Co5Pd2 (Immm)

The starting structure is that of Co (Fm-3m), with 2/7 of the Co replaced by Pd in one ordered arrangement.

Method
VASP relaxed the cell in PBEsol, with PBE PAW potentials (Co, Pd), a 450 eV cutoff, Gaussian smearing of 0.1 eV. That geometry also served for r2SCAN (VASP).

Computing times, on virtual CPUs of a shared Intel Xeon server
Method | k-points | One run
PBEsol (VASP) | 14×14×14 | 4 min on 16 CPUs
r2SCAN (VASP) | 14×14×14 | 11 min on 16 CPUs
One run is the wall time to compute the 7-atom cell from scratch, at fixed geometry with those k-points, plus any analysis of its bands, orbitals and charges, which differs between methods.

The density of states is a broadened average over interpolated bands, and can be 20% or more from the value at the Fermi level itself. The spins were started parallel.

Structure
The crystal is orthorhombic, Immm (No. 71), with a = 2.575 Å, b = 3.475 Å, c = 18.349 Å. Its sites are Co 4i (0, 0, 0.4346), 2a (0, 0, 0), 4i (0, 0, 0.1294); Pd 4i (0, 0, 0.2944).

Properties
Method | Formation energy (eV/atom) | Spin moment per atom (μB) | Volume per atom (Å³) | Density of states within 0.4 eV of E_F (states/eV per atom)
PBEsol | 0.052 | 1.31 | 11.73 | 1.06
r2SCAN | n/a | 1.41 | n/a | 0.84

It has no band gap in PBEsol, and the states at the Fermi level are mainly Co d.

Stability
In PBEsol it is unstable against its elements.